Relaxed structures: GaAlO3

The amount of Si in GaAlO3 was varied, by putting it in place of one Ga atom in cells of 40 and 20 atoms. In each cell the atoms and the lattice relaxed.

Si substituting for Ga in GaAlO3 (R-3), 12.5% Si, relaxed in PBEsol (VASP):
{"group": "R3", "cell": {"a": 9.791, "c": 13.255}, "sites": [["Al", "3a", 0, 0, 0.348], ["Al", "3a", 0, 0, 0.6475], ["Al", "9b", 0.001, 0.4987, 0.3503], ["Al", "9b", 0.0031, 0.5003, 0.6508], ["Ga", "3a", 0, 0, 0.1397], ["Ga", "9b", 0.0021, 0.5001, 0.8601], ["Ga", "9b", 0.0029, 0.5032, 0.1391], ["O", "9b", 0.0062, 0.1474, 0.7535], ["O", "9b", 0.0093, 0.6563, 0.7443], ["O", "9b", 0.0103, 0.1847, 0.0814], ["O", "9b", 0.0176, 0.3362, 0.5892], ["O", "9b", 0.019, 0.8374, 0.5874], ["O", "9b", 0.1577, 0.1491, 0.2527], ["O", "9b", 0.1642, 0.1569, 0.9147], ["O", "9b", 0.1733, 0.4882, 0.0809], ["Si", "3a", 0, 0, 0.8518]]}

Si substituting for Ga in GaAlO3 (R-3), 25% Si, relaxed in PBEsol (VASP):
20
Lattice="-4.9023 0 0 2.4511 -4.2455 0 2.4511 -1.4152 8.7159" pbc="T T T"
Al -2.451 -1.415 0.226
O -0.723 -4.133 1.024
O 1.49 -2.805 1.024
O -0.767 -1.553 1.024
Ga 2.451 -4.245 1.847
Ga 0 -2.83 2.581
O 0.969 -4.326 3.316
O -1.78 -2.921 3.316
O 0.811 -1.243 3.316
Al -2.451 -1.415 4.215
Al 2.451 -4.245 4.591
O -0.705 -4.226 5.404
O 1.561 -2.743 5.404
O -0.857 -1.522 5.404
Si 0 -2.83 6.271
Ga -2.451 -1.415 7.094
O 0.87 -3.899 7.543
O -1.361 -3.05 7.543
O 0.49 -1.542 7.543
Al 2.451 -4.245 8.475
